Relaxed structures: In3GaS4

In In3GaS4, one S atom in 16 (site 4 of 4) was replaced by Se or Te. All runs used one cell of 32 atoms, in which the atoms and the lattice relaxed.

In3GaS4 (Pm), relaxed in HSE06:
{"group": "Pm", "cell": {"a": 5.032, "b": 3.872, "c": 10.269, "beta": 90.9}, "sites": [["Ga", "1a", 0.8806, 0, 0.8744], ["In", "1a", 0.1024, 0, 0.1114], ["In", "1b", 0.3821, 0.5, 0.6254], ["In", "1b", 0.6118, 0.5, 0.379], ["S", "1a", 0.0738, 0, 0.6703], ["S", "1a", 0.9228, 0, 0.3406], ["S", "1b", 0.4139, 0.5, 0.154], ["S", "1b", 0.6126, 0.5, 0.8449]]}

In3GaS4 (Pm), relaxed in r2SCAN:
{"group": "Pm", "cell": {"a": 4.782, "b": 3.872, "c": 10.383, "beta": 90.76}, "sites": [["Ga", "1a", 0.8708, 0, 0.8756], ["In", "1a", 0.1077, 0, 0.1089], ["In", "1b", 0.3782, 0.5, 0.6239], ["In", "1b", 0.6175, 0.5, 0.3803], ["S", "1a", 0.048, 0, 0.6682], ["S", "1a", 0.9505, 0, 0.3427], ["S", "1b", 0.4418, 0.5, 0.1518], ["S", "1b", 0.5854, 0.5, 0.8485]]}

Se substituting for S (site 4 of 4) in In3GaS4 (Pm), 1 in 16, relaxed in HSE06:
32
Lattice="10.0922 0 -0.0922 5.0461 -7.7628 -0.0461 -4.9414 0 -10.2432" pbc="T T T"
Ga 0.747 0 -9.067
Ga 0.683 -3.887 -9
Ga 5.729 -3.875 -9.046
Ga 5.725 0 -9.038
S 7.104 -5.798 -8.776
S 7.073 -1.938 -8.753
S 2.027 -5.825 -8.706
S 2.058 -1.964 -8.73
S -0.312 -3.895 -6.895
S 4.734 -3.868 -6.941
S 4.723 0 -6.941
Se -0.21 0 -6.82
In 3.152 -5.78 -6.454
In 8.217 -5.827 -6.513
In 8.199 -1.983 -6.5
In 3.171 -1.936 -6.467
In 7.045 -5.821 -3.961
In 7.03 -1.956 -3.961
In 1.984 -5.806 -3.915
In 1.999 -1.941 -3.915
S 10.514 -3.869 -3.589
S 5.476 0 -3.581
S 5.468 -3.894 -3.543
S 0.442 0 -3.48
S 8.039 -5.825 -1.66
S 13.064 -5.826 -1.709
S 8.018 -1.936 -1.663
S 2.993 -1.938 -1.614
In 4.533 -3.889 -1.184
In 9.58 -3.874 -1.23
In 4.562 0 -1.225
In -0.51 0 -1.134

Se substituting for S (site 4 of 4) in In3GaS4 (Pm), 1 in 16, relaxed in PBEsol (doubtful: it relaxed to a cell whose proportions differ from the given one's by over 8%):
32
Lattice="8.8842 0 -0.0423 4.4421 -7.7425 -0.0212 -4.4033 0 -10.4262" pbc="T T T"
Ga 0.639 -3.873 -9.162
Ga 5.081 -3.87 -9.183
Ga 0.685 0 -9.213
Ga -3.804 0 -9.132
S 6.499 -5.79 -8.974
S 2.057 -1.953 -8.953
S 2.029 -5.805 -8.934
S -2.413 -1.937 -8.913
S 4.395 -3.863 -6.96
S 4.397 0 -6.953
S -0.047 -3.879 -6.938
Se 0.015 0 -6.866
In 7.213 -5.813 -6.558
In 2.724 -5.753 -6.523
In 7.166 -1.989 -6.544
In 2.771 -1.929 -6.537
In 1.703 -5.797 -3.962
In 6.16 -5.8 -3.996
In 1.718 -1.942 -3.974
In 6.145 -1.945 -3.983
S 8.952 -3.865 -3.659
S 4.516 0 -3.654
S 4.51 -3.878 -3.637
S 0.085 0 -3.615
S 6.764 -5.807 -1.565
S 11.206 -5.81 -1.583
S 6.764 -1.932 -1.562
S 2.322 -1.935 -1.544
In 3.962 -3.873 -1.151
In 8.404 -3.87 -1.173
In 3.966 0 -1.175
In -0.467 0 -1.132

Se substituting for S (site 4 of 4) in In3GaS4 (Pm), 1 in 16, relaxed in r2SCAN:
32
Lattice="9.5984 0 -0.0779 4.7992 -7.7642 -0.039 -4.7152 0 -10.3642" pbc="T T T"
Ga 5.485 -3.878 -9.154
Ga 0.743 0 -9.175
Ga 0.685 -3.886 -9.115
Ga -4.117 0 -9.067
S 6.875 -5.802 -8.898
S 2.075 -1.962 -8.859
S 2.044 -5.824 -8.838
S -2.755 -1.94 -8.799
S -0.185 -3.892 -6.955
S 4.615 -3.872 -6.994
S 4.609 0 -6.99
Se -0.103 0 -6.885
In 7.828 -5.827 -6.557
In 2.999 -5.777 -6.505
In 7.798 -1.988 -6.544
In 3.028 -1.937 -6.518
In 1.853 -5.81 -3.965
In 6.67 -5.82 -4.007
In 6.652 -1.954 -4.004
In 1.871 -1.944 -3.968
S 5.064 -3.893 -3.597
S 9.863 -3.871 -3.636
S 5.07 0 -3.625
S 0.285 0 -3.545
S 12.293 -5.827 -1.683
S 7.508 -5.825 -1.641
S 2.709 -1.94 -1.602
S 7.494 -1.937 -1.644
In 4.285 -3.888 -1.166
In 9.085 -3.877 -1.205
In 4.305 0 -1.199
In -0.508 0 -1.126

Te substituting for S (site 4 of 4) in In3GaS4 (Pm), 1 in 16, relaxed in HSE06:
32
Lattice="10.2781 0 -0.12 5.1391 -7.7988 -0.06 -5.0009 0 -10.2405" pbc="T T T"
Ga 0.857 0 -9.174
Ga 5.828 -3.885 -9.063
Ga 0.689 -3.914 -9.003
Ga 5.818 0 -9.039
S 7.25 -5.785 -8.827
S 2.11 -2.013 -8.767
S 7.163 -1.945 -8.763
S 2.024 -5.854 -8.703
S 4.793 -3.863 -6.97
S 4.762 0 -6.97
S -0.346 -3.936 -6.91
Te -0.127 0 -6.753
In 8.358 -5.86 -6.555
In 3.166 -5.728 -6.459
In 8.305 -2.071 -6.519
In 3.219 -1.939 -6.495
In 7.208 -5.845 -3.97
In 7.158 -1.995 -3.976
In 2.019 -5.804 -3.916
In 2.069 -1.954 -3.91
S 10.753 -3.863 -3.593
S 5.637 0 -3.642
S 5.614 -3.936 -3.533
S 0.536 0 -3.425
S 13.346 -5.861 -1.762
S 8.267 -5.86 -1.693
S 8.207 -1.938 -1.702
S 3.128 -1.939 -1.633
In 9.759 -3.88 -1.255
In 4.706 0 -1.307
In 4.62 -3.919 -1.195
In -0.513 0 -1.126

Te substituting for S (site 4 of 4) in In3GaS4 (Pm), 1 in 16, relaxed in PBEsol (doubtful: it relaxed to a cell whose proportions differ from the given one's by over 8%):
32
Lattice="8.9683 0 -0.0575 4.4842 -7.7758 -0.0288 -4.4298 0 -10.4534" pbc="T T T"
Ga 0.77 0 -9.329
Ga 0.651 -3.887 -9.203
Ga 5.136 -3.889 -9.232
Ga -3.835 0 -9.15
S 2.027 -5.822 -8.96
S 6.591 -5.789 -9.029
S 2.106 -1.987 -9.001
S -2.457 -1.954 -8.931
S -0.058 -3.904 -6.979
S 4.427 -3.872 -7.008
S 4.438 0 -6.985
Te 0.047 0 -6.823
In 7.298 -5.848 -6.596
In 7.154 -2.096 -6.562
In 2.814 -1.928 -6.568
In 2.67 -5.68 -6.533
In 1.699 -5.803 -3.958
In 6.246 -5.809 -4.012
In 1.762 -1.967 -3.983
In 6.184 -1.973 -3.987
S 9.049 -3.864 -3.669
S 4.581 0 -3.69
S 4.565 -3.912 -3.64
S 0.143 0 -3.607
S 6.86 -5.835 -1.579
S 11.338 -5.841 -1.611
S 2.376 -1.941 -1.55
S 6.854 -1.935 -1.583
In 3.99 -3.892 -1.159
In 8.474 -3.884 -1.188
In 4.017 0 -1.221
In -0.459 0 -1.137

Te substituting for S (site 4 of 4) in In3GaS4 (Pm), 1 in 16, relaxed in r2SCAN:
32
Lattice="9.7356 0 -0.1024 4.8678 -7.7996 -0.0512 -4.7561 0 -10.3755" pbc="T T T"
Ga 0.847 0 -9.289
Ga 5.565 -3.891 -9.188
Ga 5.554 0 -9.164
Ga 0.697 -3.908 -9.137
S 6.999 -5.793 -8.955
S 2.132 -2.006 -8.904
S 6.91 -1.951 -8.901
S 2.042 -5.849 -8.85
S -0.204 -3.926 -6.982
S 4.664 -3.873 -7.033
S 4.649 0 -7.024
Te -0.036 0 -6.831
In 7.945 -5.86 -6.599
In 7.852 -2.083 -6.564
In 2.984 -5.716 -6.513
In 3.077 -1.94 -6.548
In 1.866 -5.81 -3.967
In 6.8 -5.839 -4.02
In 1.933 -1.961 -3.969
In 6.733 -1.99 -4.018
S 5.18 0 -3.679
S 5.165 -3.935 -3.595
S 10.033 -3.864 -3.647
S 0.365 0 -3.508
S 7.677 -5.856 -1.664
S 12.497 -5.861 -1.729
S 7.63 -1.939 -1.678
S 2.809 -1.943 -1.613
In 4.413 0 -1.267
In 4.344 -3.916 -1.177
In 9.212 -3.884 -1.228
In -0.512 0 -1.124
